Relaxed structures: GaAl4As5

Films of GaAl4As5 were cut with (010) or (100) faces. Each has the bulk's composition, and bare surfaces. Indices refer to the conventional cell of the ordered crystal (Imm2). On the cubic axes of the simpler crystal in which Al and Ga aren't told apart, (010) is of the type {110} and (100) is of the type {110}. The in-plane lattice was held at the bulk's, and all atoms relaxed.

The (010) surface of GaAl4As5 (Imm2), 10.1 Å film, relaxed in PBEsol (GPAW):
10
Lattice="5.683 0 0 0 4.0225 0 0 0 21.0447" pbc="T T F"
As 4.198 2.011 6.28
Al 5.353 0 7.006
Al 2.994 2.011 8.431
As 1.569 0 8.515
Ga 0.112 0 10.522
As 4.338 2.011 10.522
As 1.569 0 12.53
Al 2.994 2.011 12.613
Al 5.353 0 14.038
As 4.198 2.011 14.765
